NiGeO3 (Cmcm)

NiGeO3 was modelled from MnGeO3 (Cmcm) by replacing Mn by Ni.

Method
VASP relaxed the cell in r2SCAN, with PBE PAW potentials (O, Ni, Ge_d), a 520 eV cutoff, Gaussian smearing of 0.1 eV. That geometry also served for the hybrid HSE06 (VASP). A copy was also relaxed with PBEsol (VASP) and the machine-learned potential CHGNet 0.3.0.

Computing times, on virtual CPUs of a shared Intel Xeon server
Method | k-points | One run
r2SCAN (VASP) | 12×12×5 | not given
r2SCAN (GPAW) | 12×12×5 | 15 min on 8 CPUs
PBEsol (VASP) | 12×12×5 | not given
HLE17 (VASP) | 12×12×5 | not given
HSE06 (VASP) | 7×7×3 | not given
CHGNet 0.3.0 | n/a | under 1 s on 1 CPU
PBEsol+DMFT (w2dynamics) | 12×12×6 | not given
One run is the wall time to compute the 10-atom cell from scratch, at fixed geometry with those k-points, plus any analysis of its bands, orbitals and charges, which differs between methods. DMFT's k-points and times are for primitive cells, which can have fewer atoms, and one run covers its bands and all the iterations of its loop.

A machine-learned potential finds that this structure, once disturbed, distorts and gains at least 56 meV per atom. The density of states is a broadened average over interpolated bands, and can be 20% or more from the value at the Fermi level itself. Bulk NiGeO3 was computed with parallel spins. At its relaxed geometry under PBEsol, one antiparallel start ends within 15 meV per magnetic atom, so the true order is left open.

Structure
The crystal is orthorhombic, Cmcm (No. 63), with a = 2.826 Å, b = 9.471 Å, c = 7.034 Å. Its sites are O 4c (0, 0.079, 1/4), 8f (0, 0.371, 0.054); Ni 4c (0, 0.722, 1/4); Ge 4a (0, 0, 0).

Properties
Property | Method and value
Band gap (eV) | r2SCAN gives 1.46, HSE06 gives 3.55, PBEsol gives 0.00
Formation energy (eV/atom) | r2SCAN gives −1.401, PBEsol gives −1.140
Spin moment per atom (μB) | r2SCAN gives 0.40, HSE06 gives 0.40, PBEsol gives 0.40
Volume per atom (Å³) | r2SCAN gives 9.41, PBEsol gives 9.47, CHGNet 0.3.0 gives 9.56
Bulk modulus (GPa) | CHGNet 0.3.0 gives 163
Density of states at E_F (states/eV per atom) | PBEsol gives 0.09

In r2SCAN the valence edge is mainly Ni d and O p; the conduction edge is mainly Ni d. In GPAW, r2SCAN gives a band gap of 1.62 eV. Dynamical mean-field theory (PBEsol+DMFT in w2dynamics; U = 8.9 eV and J = 0.93 eV on Ni d; a static U of 8 eV on O p) describes the paramagnet at 600 K. Such results depend on U and J, and a gap is typically 0.6 eV off. The paramagnet is an insulator, whose gap is set by a wide band with few states. It has a gap of about 4.0 eV and unscreened d moments of up to 1.9 μB.

Stability
At 0 K, CHGNet 0.3.0 finds no imaginary vibration in a supercell of 80 atoms.